Er3Tb5Co2Pb2 (F-43m)

The starting structure is that of Tb4IrIn (F-43m), with the Tb on one of its sites replaced by Er, Ir replaced by Co, and In replaced by Pb.

VASP relaxed the atoms and the lattice in PBE, with PBE PAW potentials (Co, Tb_3, Er_3, Pb_d), a 520 eV cutoff, Gaussian smearing of 0.1 eV and 4×4×4 k-points along the computed cell's own vectors. The spins are collinear and spin–orbit coupling is left out, so no moment has an orbital part. An atom's moment is the part within a sphere round it, so the atoms' moments needn't add up to the cell's.

Computing times, on virtual CPUs of a shared Intel Xeon server
Method | k-points | Work | Runs | Total CPU time
PBE (VASP) | 4×4×4 | 1 cell of 24 atoms, relaxed | 4 | 8.8 h
A total includes any relaxation, mostly from another method's geometry, and further runs for band edges, spin states, other properties or references, whose cells and meshes can differ.

The 4f electrons of Tb are frozen in the core, as in Tb³⁺, so no computed moment includes theirs. By Hund's rules the free ion has 9 μB, from spin and orbit together, and a crystal's field can lower that. The 4f electrons of Er are frozen in the core, as in Er³⁺, so no computed moment includes theirs. By Hund's rules the free ion has 9 μB, from spin and orbit together, and a crystal's field can lower that. The PBE formation energy is against the pure elements, each relaxed by the same method, and has no fitted corrections. In a test on known compounds, such values lay typically 0.05 eV per atom from measured enthalpies, and over 0.18 in one case of ten. It doesn't show whether the crystal is stable against other compounds.

Net spin moment of the 24-atom cell, without the 4f electrons of Tb and Er: PBE gives 0.00 μB
Formation energy: PBE gives −0.280 eV/atom
Volume: PBE gives 26.19 Å³ per atom

In PBE the state given has no atom with a moment of 0.1 μB or more, and no gap or one of under 0.1 eV. Its spins started with sizes of 2.5 μB on Co. The crystal was first relaxed from a start with parallel spins, and two other patterns of signs were then tried at that geometry. Both ended with much the same moments as the first. An order that wasn't tried may lie lower. The relaxation kept the symmetry of the atoms and their starting spins. Any distortions of under 0.02 Å were then averaged out.

The crystal is cubic, F-43m (No. 216), with a = 13.599 Å. These and the sites are of the conventional cell, and the computed one has 24 atoms.

Element | Site | Position | Spin moment in PBE, without the 4f electrons of Tb and Er (μB)
Co | 16e | 0.1091, 0.1091, 0.8909 | 0.00
Tb | 16e | 0.0961, 0.0961, 0.0961 | 0.00
Tb | 24g | 0.0620, 1/4, 3/4 | 0.00
Er | 24f | 0, 0, 0.3077 | 0.00
Pb | 16e | 0.1606, 0.1606, 0.3394 | 0.00